Relaxed structures: CaH4CdO4

Sheets with different numbers of (100) layers were taken from layered CaH4CdO4, stacked as in the bulk. Indices refer to the conventional cell of the ordered crystal (P2/m). On the hexagonal axes of the simpler crystal in which Ca and Cd aren't told apart, (100) is of the type {0001}. Each sheet stands free in vacuum, and its atoms and in-plane lattice relaxed.

A sheet of CaH4CdO4 (P2/m), 1 layer, relaxed in PBE+D3(BJ) (VASP):
10
Lattice="3.5799 0 0 0 6.1455 0 0 0 17.2419" pbc="T T F"
H 1.79 0.822 6.525
H 0 4.231 6.514
O 1.79 1.012 7.476
O 0 4.095 7.473
Cd 0 0 8.621
Ca 1.79 3.073 8.621
O 0 2.051 9.769
O 1.79 5.134 9.766
H 0 1.914 10.728
H 1.79 5.324 10.717

A sheet of CaH4CdO4 (P2/m), 2 layers, relaxed in PBE+D3(BJ) (VASP):
20
Lattice="3.575 0 0 0 6.133 0 0 0 21.9411" pbc="T T F"
H 1.787 0.736 6.545
H 0 4.324 6.478
O 0 4.13 7.427
O 1.787 0.991 7.48
Ca 1.787 3.082 8.543
Cd 0 0.012 8.663
O 0 2.091 9.723
O 1.787 5.102 9.775
H 0 2.032 10.695
H 1.787 5.178 10.746
H 1.787 1.012 11.195
H 0 4.157 11.246
O 1.787 1.087 12.166
O 0 4.098 12.218
Cd 0 0.044 13.278
Ca 1.787 3.108 13.398
O 0 2.059 14.515
O 1.787 5.198 14.461
H 1.787 5.454 15.396
H 0 1.866 15.463

A sheet of CaH4CdO4 (P2/m), 3 layers, relaxed in PBE+D3(BJ) (VASP):
30
Lattice="3.5745 0 0 0 6.1356 0 0 0 26.6403" pbc="T T F"
H 1.787 0.752 6.537
H 0 4.358 6.474
O 0 4.157 7.421
O 1.787 1.011 7.471
Ca 1.787 3.103 8.533
Cd 0 0.035 8.657
O 0 2.113 9.709
O 1.787 5.126 9.769
H 0 2.052 10.681
H 1.787 5.178 10.743
H 1.787 0.956 11.203
H 0 4.238 11.209
O 1.787 1.072 12.17
O 0 4.143 12.178
Cd 0 0.056 13.32
Ca 1.787 3.124 13.32
O 0 2.105 14.462
O 1.787 5.176 14.471
H 0 2.01 15.431
H 1.787 5.293 15.438
H 1.787 1.07 15.898
H 0 4.196 15.959
O 1.787 1.123 16.871
O 0 4.136 16.931
Cd 0 0.077 17.983
Ca 1.787 3.145 18.107
O 0 2.091 19.219
O 1.787 5.237 19.17
H 1.787 5.496 20.103
H 0 1.89 20.166
